Relaxed structures: GaAs

In GaAs, every Ga atom was replaced by Al or In. Each began in the structure of GaAs, and the atoms and the lattice relaxed within its symmetry.

AlAs (P63mc), held on the lattice of GaAs, relaxed in PBE (VASP):
{"group": "P6_3mc", "cell": {"a": 4.052, "c": 6.675}, "sites": [["Al", "2b", "1/3", "2/3", 0.9999], ["As", "2b", "1/3", "2/3", 0.3741]]}
